Relaxed structures: Hf2SnS5Te

In Hf2SnS5Te, every Hf atom was replaced by Ti, Ge or Zr. Each began in the structure of Hf2SnS5Te, and the atoms and the lattice relaxed within its symmetry.

Hf2SnS5Te (P1), relaxed in r2SCAN+D3(BJ) (our DFT code):
9
Lattice="3.251 1.8752 6.2545 -3.2269 1.9222 6.2267 0.0527 -3.6499 6.1933" pbc="T T T"
S -0.07 0.061 4.843
Hf -1.097 -1.726 6.338
Hf -0.978 1.894 6.371
S 1.113 -1.807 7.645
S -2.158 0.09 7.694
S 1.133 1.865 7.723
S 0.106 0.026 11.074
Sn -1.078 1.913 12.364
Te 0.108 0.196 16.873

Hf2SnS5Te (P1), relaxed in rVV10 (our DFT code):
9
Lattice="3.3205 1.9533 6.1822 -3.2914 2.0238 6.1459 0.0757 -3.6406 6.0619" pbc="T T T"
S -0.111 0.139 4.719
Hf -1.133 -1.673 6.257
Hf -0.962 1.973 6.322
S 1.147 -1.791 7.531
S -2.154 0.16 7.634
S 1.148 1.972 7.684
S 0.155 0.125 10.858
Sn -1.115 2.041 12.123
Te 0.153 0.425 16.576

Hf2SnS5Te (P1), relaxed in LDA (SIESTA):
9
Lattice="3.2067 1.8708 5.9659 -3.2013 1.9288 5.9456 0.053 -3.5616 5.883" pbc="T T T"
S -0.128 0.104 4.529
Hf -1.097 -1.661 6.049
Hf -0.954 1.897 6.094
S 1.08 -1.789 7.351
S -2.114 0.12 7.416
S 1.094 1.891 7.466
S 0.127 0.052 10.461
Sn -1.09 1.935 11.762
Te 0.113 0.332 15.994

Ti2SnS5Te (P1), relaxed in rVV10 (our DFT code):
9
Lattice="3.1444 1.8149 5.9061 -3.3221 1.9551 5.9591 0.0331 -3.5546 5.8672" pbc="T T T"
S -0.271 0.111 4.537
Ti -0.952 1.804 6.08
S 1.02 -1.881 7.193
S -2.108 0.169 7.415
S 1.006 1.955 7.424
S 0.027 -0.017 10.438
Sn -1.266 1.891 11.731
Ti 1.868 0.207 11.963
Te -0.078 0.392 16.013

Ti2SnS5Te (P1), relaxed in LDA (SIESTA):
9
Lattice="3.0146 1.7156 5.549 -3.2985 1.8543 5.6594 -0.0202 -3.5188 5.5901" pbc="T T T"
S -0.315 0.039 4.229
Ti -0.973 1.707 5.713
S 0.926 -1.95 6.861
S -2.094 0.116 7.111
S 0.913 1.875 7.08
S -0.096 -0.123 9.814
Sn -1.324 1.762 11.182
Ti 1.708 0.11 11.289
Te -0.247 0.239 15.124

SnGe2S5Te (P1), relaxed in rVV10 (our DFT code):
9
Lattice="3.0876 1.8014 5.8738 -3.2718 1.8197 5.9644 -0.0749 -3.694 5.9397" pbc="T T T"
S -0.184 -0.033 4.538
Ge -1.055 1.798 5.94
Ge -1.181 -1.77 5.976
Sn 2.002 -0.087 5.97
S 0.91 -1.961 7.396
S -2.083 0.002 7.419
S 0.917 1.864 7.376
S -0.125 -0.12 10.489
Te -0.236 0.015 16.007

SnGe2S5Te (P1), relaxed in LDA (SIESTA):
9
Lattice="3.0368 1.7595 5.6078 -3.1963 1.7872 5.6832 -0.0542 -3.6054 5.6681" pbc="T T T"
S -0.172 -0.035 4.275
Ge -1.151 -1.732 5.717
Sn 1.976 -0.087 5.686
Ge -1.027 1.766 5.662
S 0.911 -1.934 7.112
S -2.031 0.033 7.131
S 0.92 1.828 7.096
S -0.087 -0.112 9.945
Te -0.194 0.039 15.212

Zr2SnS5Te (P1), relaxed in rVV10 (our DFT code):
9
Lattice="3.3463 1.9806 6.1614 -3.3091 2.048 6.1225 0.0771 -3.6509 6.0279" pbc="T T T"
S -0.11 0.156 4.684
Zr -1.144 -1.675 6.255
Zr -0.961 1.991 6.327
S 1.174 -1.761 7.501
S -2.185 0.176 7.613
S 1.172 1.985 7.667
S 0.164 0.152 10.798
Sn -1.127 2.06 12.024
Te 0.165 0.474 16.501

Zr2SnS5Te (P1), relaxed in LDA (SIESTA):
9
Lattice="3.2419 1.901 5.955 -3.2143 1.95 5.9269 0.0565 -3.5793 5.8585" pbc="T T T"
S -0.109 0.117 4.502
Zr -1.095 -1.671 6.04
Zr -0.951 1.921 6.097
S 1.108 -1.765 7.343
S -2.154 0.128 7.395
S 1.125 1.899 7.459
S 0.141 0.081 10.416
Sn -1.082 1.962 11.705
Te 0.14 0.365 15.931

SnGe2S5Te (P1), held on the lattice of Hf2SnS5Te, relaxed in r2SCAN+D3(BJ) (our DFT code):
9
Lattice="3.2496 1.8744 6.255 -3.228 1.9224 6.2282 0.0522 -3.6513 6.1948" pbc="T T T"
S -0.07 0.06 4.905
Sn 2.145 -0.028 6.303
Ge -0.97 1.892 6.253
S 1.055 -1.914 7.62
S -2.022 0.061 7.614
S 1.024 1.959 7.649
S 0.11 0.026 11.143
Ge 2.153 0.159 12.481
Te 0.119 0.242 16.998

SnGe2S5Te (P1), held on the lattice of Hf2SnS5Te, relaxed in rVV10 (our DFT code):
9
Lattice="3.3209 1.9531 6.1815 -3.2908 2.0237 6.1446 0.0763 -3.6407 6.061" pbc="T T T"
S -0.061 0.126 4.766
Sn 2.194 0.023 6.209
Ge -0.964 1.98 6.169
S 1.095 -1.886 7.556
S -2.052 0.132 7.56
S 1.046 2.03 7.625
S 0.136 0.161 10.911
Ge 2.207 0.29 12.296
Te 0.146 0.442 16.637

SnGe2S5Te (P1), held on the lattice of Hf2SnS5Te, relaxed in LDA (SIESTA):
9
Lattice="3.2064 1.872 5.9632 -3.2027 1.9305 5.9436 0.0526 -3.5609 5.8795" pbc="T T T"
S -0.075 0.089 4.574
Sn 2.118 0.005 5.994
Ge -0.972 1.901 5.963
S 1.036 -1.882 7.348
S -2.007 0.115 7.36
S 1.014 1.952 7.407
S 0.102 0.1 10.513
Ge 2.12 0.209 11.901
Te 0.094 0.351 16.049
